Relaxed structures: In2O3

In In2O3, one In atom in 12 was replaced by Ge or Mo. All runs used one cell of 30 atoms, in which the atoms and the lattice relaxed.

Ge substituting for In in In2O3 (R-3c), 1 in 12, relaxed in PBE (VASP):
30
Lattice="-2.7786 -4.8127 0 5.5573 0 0 0 0 14.7144" pbc="T T T"
In 2.779 -1.604 0.323
O 0.831 -4.637 1.206
O -1.652 -3.214 1.206
O 0.822 -1.775 1.206
In 0 0 2.126
In 0 -3.208 2.804
O -1.132 -4.805 3.707
O 1.949 -3.391 3.707
O -0.817 -1.43 3.707
In 2.779 -1.604 4.578
In 0 0 5.299
O 3.595 -3.016 6.191
O 1.148 -1.605 6.191
O 3.593 -0.192 6.191
In 0 -3.208 6.983
In 2.779 -1.604 7.786
O -1.041 -4.646 8.668
O 1.765 -3.391 8.668
O -0.724 -1.589 8.668
Ge 0 0 9.553
In 0 -3.208 10.136
O 3.538 -3.45 10.912
O 0.8 -1.339 10.912
O 3.997 -0.024 10.912
In 2.779 -1.604 11.841
In 0 0 12.632
O 1.933 -3.01 13.412
O 4.418 -1.634 13.412
O 1.984 -0.169 13.412
In 0 -3.208 14.363

Mo substituting for In in In2O3 (R-3c), 1 in 12, spin-polarized, relaxed in PBE (VASP):
30
Lattice="-2.7909 -4.834 0 5.5818 0 0 0 0 14.7277" pbc="T T T"
In 2.791 -1.611 0.347
O 0.834 -4.656 1.21
O -1.658 -3.228 1.21
O 0.824 -1.784 1.21
In 0 0 2.122
In 0 -3.223 2.813
O -1.138 -4.83 3.698
O 1.961 -3.404 3.698
O -0.823 -1.434 3.698
In 2.791 -1.611 4.564
In 0 0 5.29
O 3.615 -3.035 6.17
O 1.146 -1.614 6.17
O 3.611 -0.186 6.17
In 0 -3.223 6.994
In 2.791 -1.611 7.742
O -0.952 -4.659 8.633
O 1.72 -3.329 8.633
O -0.768 -1.68 8.633
Mo 0 0 9.561
In 0 -3.223 10.153
O 3.58 -3.431 10.968
O 0.82 -1.385 10.968
O 3.972 -0.018 10.968
In 2.791 -1.611 11.889
In 0 0 12.667
O 1.948 -3.029 13.449
O 4.441 -1.633 13.449
O 1.984 -0.172 13.449
In 0 -3.223 14.385
